Relaxed structures: Cs3H2F

One point defect at a time was put into Cs3H2F: H vacancy; F vacancy; Cs vacancy (next to 6 H). The perfect cell has 24 atoms. Its lattice was held, and the atoms relaxed.

A neutral H vacancy in Cs3H2F (P-3m1), 24-atom cell, spin-polarized, relaxed in r2SCAN:
{"group": "P3m1", "cell": {"a": 8.797, "c": 10.857}, "sites": [["Cs", "1a", 0, 0, 0.3446], ["Cs", "1b", "1/3", "2/3", 0.9968], ["Cs", "1c", "2/3", "1/3", 0.6539], ["Cs", "3d", 0.1697, 0.3394, 0.6485], ["Cs", "3d", 0.3458, 0.1729, 0.0073], ["Cs", "3d", 0.5001, 0.0003, 0.3456], ["F", "1b", "1/3", "2/3", 0.4968], ["F", "3d", 0.3325, 0.1662, 0.4988], ["H", "1c", "2/3", "1/3", 0.1799], ["H", "3d", 0.1676, 0.3353, 0.1736], ["H", "3d", 0.5005, 0.0011, 0.8262]]}

A neutral H vacancy in Cs3H2F (P-3m1), 24-atom cell, spin-polarized, relaxed in PBEsol:
{"group": "P3m1", "cell": {"a": 8.666, "c": 10.679}, "sites": [["Cs", "1a", 0, 0, 0.3414], ["Cs", "1b", "1/3", "2/3", 0.9965], ["Cs", "1c", "2/3", "1/3", 0.6567], ["Cs", "3d", 0.1699, 0.3397, 0.6501], ["Cs", "3d", 0.3469, 0.1735, 0.0081], ["Cs", "3d", 0.5002, 0.0003, 0.3432], ["F", "1b", "1/3", "2/3", 0.4978], ["F", "3d", 0.3319, 0.1659, 0.4991], ["H", "1c", "2/3", "1/3", 0.1793], ["H", "3d", 0.1677, 0.3354, 0.1725], ["H", "3d", 0.5005, 0.0009, 0.8271]]}

A neutral F vacancy in Cs3H2F (P-3m1), 24-atom cell, spin-polarized, relaxed in r2SCAN:
{"group": "P-3m1", "cell": {"a": 8.797, "c": 10.857}, "sites": [["Cs", "1a", 0, 0, 0], ["Cs", "2d", "1/3", "2/3", 0.6542], ["Cs", "3e", 0, 0.5, 0], ["Cs", "6i", 0.175, 0.3501, 0.3379], ["F", "3f", 0, 0.5, 0.5], ["H", "2d", "1/3", "2/3", 0.1642], ["H", "6i", 0.1673, 0.3347, 0.8279]]}

A neutral F vacancy in Cs3H2F (P-3m1), 24-atom cell, spin-polarized, relaxed in PBEsol:
{"group": "P-3m1", "cell": {"a": 8.666, "c": 10.679}, "sites": [["Cs", "1a", 0, 0, 0], ["Cs", "2d", "1/3", "2/3", 0.657], ["Cs", "3e", 0, 0.5, 0], ["Cs", "6i", 0.1747, 0.3494, 0.3362], ["F", "3f", 0, 0.5, 0.5], ["H", "2d", "1/3", "2/3", 0.1646], ["H", "6i", 0.1672, 0.3344, 0.8288]]}

A neutral Cs vacancy (next to 6 H) in Cs3H2F (P-3m1), 24-atom cell, spin-polarized, relaxed in r2SCAN:
{"group": "P-3m1", "cell": {"a": 8.797, "c": 10.857}, "sites": [["Cs", "2d", "1/3", "2/3", 0.6398], ["Cs", "3e", 0, 0.5, 0], ["Cs", "6i", 0.1643, 0.3285, 0.3405], ["F", "1b", 0, 0, 0.5], ["F", "3f", 0, 0.5, 0.5], ["H", "2d", "1/3", "2/3", 0.1754], ["H", "6i", 0.1796, 0.3593, 0.8198]]}

A neutral Cs vacancy (next to 6 H) in Cs3H2F (P-3m1), 24-atom cell, spin-polarized, relaxed in PBEsol:
{"group": "P-3m1", "cell": {"a": 8.666, "c": 10.679}, "sites": [["Cs", "2d", "1/3", "2/3", 0.6419], ["Cs", "3e", 0, 0.5, 0], ["Cs", "6i", 0.1641, 0.3282, 0.3377], ["F", "1b", 0, 0, 0.5], ["F", "3f", 0, 0.5, 0.5], ["H", "2d", "1/3", "2/3", 0.1726], ["H", "6i", 0.1799, 0.3599, 0.8204]]}
